Relaxed structures: Sc2Ge2O7

In Sc2Ge2O7, one Ge atom in 6 was replaced by B, Ga or Bi. All runs used one cell of 33 atoms, in which the atoms and the lattice relaxed.

Sc2Ge2O7 (C2/m), relaxed in PBEsol:
{"group": "C2/m", "cell": {"a": 6.514, "b": 8.714, "c": 4.929, "beta": 102.45}, "sites": [["Ge", "4i", 0.2398, 0, 0.4019], ["O", "2c", 0, 0, 0.5], ["O", "4i", 0.0826, 0.5, 0.2701], ["O", "8j", 0.2379, 0.1683, 0.2028], ["Sc", "4g", 0, 0.3092, 0]]}

B substituting for Ge in Sc2Ge2O7 (C2/m), 1 in 6, spin-polarized, relaxed in PBEsol:
33
Lattice="5.3765 0 4.7426 4.231 -4.3492 -4.7454 4.231 4.3492 -4.7454" pbc="T T T"
B 9.459 0 -7.711
O 8.108 0 -7.11
Ge 6.382 0 -6.639
O 10.139 0 -6.319
O 6.148 -1.449 -5.666
O 6.148 1.449 -5.666
Sc 4.246 -1.75 -4.715
Sc 4.246 1.75 -4.715
Sc 7.402 -2.715 -4.642
Sc 7.402 2.715 -4.642
O 5.476 -3.122 -3.744
O 8.768 -1.443 -3.746
O 8.768 1.443 -3.746
O 5.476 3.122 -3.744
O 4.354 0 -3.474
O 11.047 0 -3.512
Ge 8.469 0 -2.781
O 6.758 0 -2.577
Ge 5.148 0 -1.864
O 3.109 0 -1.284
O 9.316 0 -1.248
O 8.241 -2.896 -1.025
O 5.083 -1.497 -0.957
O 5.083 1.497 -0.957
O 8.241 2.896 -1.025
Sc 6.371 -2.721 -0.07
Sc 6.371 2.721 -0.07
O 7.662 -1.494 0.942
O 7.662 1.494 0.942
O 3.722 0 1.225
Ge 7.634 0 1.876
Ge 4.404 0 2.816
O 6.116 0 2.762

B substituting for Ge in Sc2Ge2O7 (C2/m), 1 in 6, spin-polarized, relaxed in r2SCAN:
33
Lattice="5.417 0 4.7384 4.2643 -4.3403 -4.7429 4.2643 4.3403 -4.7429" pbc="T T T"
B 9.511 0 -7.744
O 8.203 0 -7.09
Ge 6.496 0 -6.66
O 10.219 0 -6.318
O 6.202 -1.428 -5.683
O 6.202 1.428 -5.683
Sc 4.278 -1.727 -4.723
Sc 4.278 1.727 -4.723
Sc 7.456 -2.709 -4.65
Sc 7.456 2.709 -4.65
O 5.51 -3.117 -3.757
O 5.51 3.117 -3.757
O 8.836 -1.436 -3.74
O 8.836 1.436 -3.74
O 4.421 0 -3.461
O 11.136 0 -3.497
Ge 8.535 0 -2.782
O 6.833 0 -2.563
Ge 5.226 0 -1.88
O 3.099 0 -1.282
O 9.335 0 -1.238
O 8.295 -2.9 -1.021
O 5.13 -1.473 -0.957
O 5.13 1.473 -0.957
O 8.295 2.9 -1.021
Sc 6.425 -2.697 -0.044
Sc 6.425 2.697 -0.044
O 7.732 -1.478 0.964
O 7.732 1.478 0.964
O 3.722 0 1.244
Ge 7.671 0 1.899
O 6.125 0 2.704
Ge 4.427 0 2.817

B substituting for Ge in Sc2Ge2O7 (C2/m), 1 in 6, spin-polarized, relaxed in HSE06:
33
Lattice="5.4089 0 4.7444 4.2544 -4.3444 -4.7448 4.2544 4.3444 -4.7448" pbc="T T T"
B 9.462 0 -7.776
O 8.196 0 -7.074
Ge 6.494 0 -6.664
O 10.196 0 -6.325
O 6.193 -1.424 -5.681
O 6.193 1.424 -5.681
Sc 7.439 -2.717 -4.652
Sc 4.268 -1.722 -4.731
Sc 4.268 1.722 -4.731
Sc 7.439 2.717 -4.652
O 5.482 -3.123 -3.772
O 5.482 3.123 -3.772
O 8.813 -1.436 -3.743
O 8.813 1.436 -3.743
O 11.102 0 -3.485
O 4.408 0 -3.449
Ge 8.523 0 -2.787
O 6.823 0 -2.561
Ge 5.223 0 -1.871
O 3.088 0 -1.278
O 9.31 0 -1.237
O 8.282 -2.912 -1.01
O 8.282 2.912 -1.01
O 5.128 -1.464 -0.938
O 5.128 1.464 -0.938
Sc 6.418 -2.693 -0.024
Sc 6.418 2.693 -0.024
O 7.728 -1.477 0.963
O 7.728 1.477 0.963
O 3.695 0 1.259
Ge 7.676 0 1.898
O 6.113 0 2.664
Ge 4.424 0 2.821

Ga substituting for Ge in Sc2Ge2O7 (C2/m), 1 in 6, spin-polarized, relaxed in PBEsol:
33
Lattice="5.3684 0 4.8324 4.2593 -4.4044 -4.8754 4.2593 4.4044 -4.8754" pbc="T T T"
Ga 9.563 0 -7.81
O 8.003 0 -6.908
Ge 6.24 0 -6.824
O 10.637 0 -6.273
O 6.134 -1.536 -5.933
O 6.134 1.536 -5.933
Sc 7.439 -2.718 -4.924
Sc 4.292 -1.677 -4.862
Sc 4.292 1.677 -4.862
Sc 7.439 2.718 -4.924
O 5.569 -2.888 -3.916
O 8.754 -1.449 -3.941
O 8.754 1.449 -3.941
O 5.569 2.888 -3.916
O 11.039 0 -3.675
O 4.621 0 -3.59
Ge 8.573 0 -2.96
O 7.049 0 -2.134
Ge 5.315 0 -1.966
O 9.547 0 -1.457
O 2.883 0 -1.363
O 8.351 -2.888 -1.008
O 5.074 -1.477 -1.024
O 5.074 1.477 -1.024
O 8.351 2.888 -1.008
Sc 6.427 -2.723 -0.049
Sc 6.427 2.723 -0.049
O 7.71 -1.451 0.936
O 7.71 1.451 0.936
O 3.542 0 1.222
Ge 7.442 0 1.895
O 5.757 0 2.347
Ge 4.055 0 2.953

Bi substituting for Ge in Sc2Ge2O7 (C2/m), 1 in 6, spin-polarized, relaxed in PBEsol:
33
Lattice="5.3453 0 4.7667 4.3319 -4.459 -4.9131 4.3319 4.459 -4.9131" pbc="T T T"
Bi 9.573 0 -8.01
Ge 6.328 0 -6.818
O 8.096 0 -6.555
O 10.754 0 -6.292
O 6.15 -1.609 -6.064
O 6.15 1.609 -6.064
Sc 7.557 -2.731 -5.044
Sc 7.557 2.731 -5.044
O 8.88 -1.465 -4.026
O 8.88 1.465 -4.026
O 5.744 -2.579 -3.888
O 5.744 2.579 -3.888
O 11.264 0 -3.775
O 4.653 0 -3.638
Ge 8.608 0 -3.096
O 7.105 0 -2.247
Ge 5.373 0 -2.024
O 9.59 0 -1.591
O 2.874 0 -1.376
O 8.448 -2.981 -1.077
O 5.138 -1.476 -1.063
O 5.138 1.476 -1.063
O 8.448 2.981 -1.077
Sc 9.678 -1.621 -0.195
Sc 9.678 1.621 -0.195
Sc 6.494 -2.764 -0.083
Sc 6.494 2.764 -0.083
O 7.758 -1.446 0.831
O 7.758 1.446 0.831
O 3.319 0 1.203
Ge 7.425 0 1.802
O 5.722 0 2.085
Ge 4.117 0 2.837

Bi substituting for Ge in Sc2Ge2O7 (C2/m), 1 in 6, spin-polarized, relaxed in r2SCAN:
33
Lattice="5.3781 0 4.7501 4.369 -4.4544 -4.9078 4.369 4.4544 -4.9078" pbc="T T T"
Bi 9.636 0 -7.999
Ge 6.398 0 -6.809
O 8.155 0 -6.561
O 10.806 0 -6.294
O 6.198 -1.588 -6.052
O 6.198 1.588 -6.052
Sc 7.622 -2.731 -5.039
Sc 7.622 2.731 -5.039
O 8.954 -1.456 -4.021
O 8.954 1.456 -4.021
O 5.795 -2.586 -3.873
O 5.795 2.586 -3.873
O 11.364 0 -3.768
O 4.691 0 -3.629
Ge 8.671 0 -3.095
O 7.142 0 -2.313
Ge 5.432 0 -2.035
O 9.63 0 -1.596
O 2.872 0 -1.374
O 8.507 -2.99 -1.1
O 5.178 -1.46 -1.074
O 5.178 1.46 -1.074
O 8.507 2.99 -1.1
Sc 9.746 -1.621 -0.206
Sc 9.746 1.621 -0.206
Sc 6.538 -2.766 -0.095
Sc 6.538 2.766 -0.095
O 7.81 -1.436 0.823
O 7.81 1.436 0.823
O 3.37 0 1.206
Ge 7.474 0 1.792
O 5.784 0 2.105
Ge 4.174 0 2.812

Bi substituting for Ge in Sc2Ge2O7 (C2/m), 1 in 6, spin-polarized, relaxed in HSE06:
33
Lattice="5.3771 0 4.7548 4.368 -4.457 -4.9124 4.368 4.457 -4.9124" pbc="T T T"
Bi 9.666 0 -8.004
Ge 6.414 0 -6.819
O 8.165 0 -6.613
O 10.803 0 -6.292
O 6.202 -1.565 -6.039
O 6.202 1.565 -6.039
Sc 7.622 -2.734 -5.041
Sc 7.622 2.734 -5.041
O 8.95 -1.453 -4.033
O 8.95 1.453 -4.033
O 5.788 -2.608 -3.901
O 5.788 2.608 -3.901
O 11.337 0 -3.759
O 4.662 0 -3.622
Ge 8.67 0 -3.103
O 7.117 0 -2.381
Ge 5.423 0 -2.037
O 9.597 0 -1.589
O 2.888 0 -1.377
O 8.502 -2.994 -1.09
O 5.182 -1.458 -1.071
O 5.182 1.458 -1.071
O 8.502 2.994 -1.09
Sc 9.741 -1.617 -0.209
Sc 9.741 1.617 -0.209
Sc 6.534 -2.772 -0.091
Sc 6.534 2.772 -0.091
O 7.798 -1.436 0.822
O 7.798 1.436 0.822
O 3.386 0 1.222
Ge 7.485 0 1.794
O 5.804 0 2.153
Ge 4.187 0 2.829
